Computed properties of Ti2Co2Ag (P4/mbm)

This crystal was built from Hf2Co2Au (P4/mbm) by replacing Au by Ag, then replacing Hf by Ti.

We optimised the atoms and lattice with plane-wave r2SCAN in our DFT code, keeping the symmetry. For comparison we relaxed it with PBEsol (our DFT code), the machine-learned potential PET-OMat-S and vdW-DF3-opt2 (Quantum ESPRESSO).

Computing times, on virtual CPUs of a shared AMD EPYC server
Method | k-points | One run
r2SCAN (our DFT code) | 5×5×11 | 55 s on 1 CPU
PBEsol (our DFT code) | 5×5×11 | 35 s on 1 CPU
vdW-DF3-opt2 (Quantum ESPRESSO) | 5×5×11 | not given
r2SCAN+rVV10 (our DFT code) | 5×5×11 | 36 s on 1 CPU
PET-OMat-S | n/a | under 1 s on 1 CPU
One run is the wall time to compute the 10-atom cell from scratch, at fixed geometry with those k-points, plus any analysis of its bands, orbitals and charges, which differs between methods.

The properties listed below are for a state with no moment on Co. vdW-DF3-opt2 is a nonlocal van der Waals functional of the third generation, whose exchange and kernel were fitted together to molecular dimers. The density of states is a broadened average over interpolated bands, and can be 20% or more from the value at the Fermi level itself.

The crystal is tetragonal (P4/mbm). Its primitive cell in fractional coordinates:
a, b, c = 6.942, 6.942, 2.854 Å; α, β, γ = 90°, 90°, 90°
Co 0.3656 0.8656 0.5
Co 0.6344 0.1344 0.5
Co 0.1344 0.3656 0.5
Co 0.8656 0.6344 0.5
Ti 0.159 0.659 0
Ti 0.841 0.341 0
Ti 0.341 0.159 0
Ti 0.659 0.841 0
Ag 0 0 0.5
Ag 0.5 0.5 0.5

Property | Method and value
Formation energy (eV/atom) | r2SCAN gives −0.149, PBEsol gives −0.271, PET-OMat-S gives −0.232
Volume per atom (Å³) | r2SCAN gives 13.76, PBEsol gives 13.49, PET-OMat-S gives 14.12, vdW-DF3-opt2 gives 13.57
Bulk modulus (GPa) | r2SCAN gives 167, PBEsol gives 173, PET-OMat-S gives 145
Density of states at E_F (states/eV per atom) | r2SCAN gives 0.61, PBEsol gives 0.66, vdW-DF3-opt2 gives 0.68
Shear modulus (GPa) | r2SCAN gives 73, PBEsol gives 73, PET-OMat-S gives 57
Debye temperature from elasticity (K) | r2SCAN gives 426, PBEsol gives 425, PET-OMat-S gives 378

It has no band gap in r2SCAN, and the states at the Fermi level are mainly Ti d and Co d.

At 0 K, PBEsol finds no imaginary vibration at the zone centre.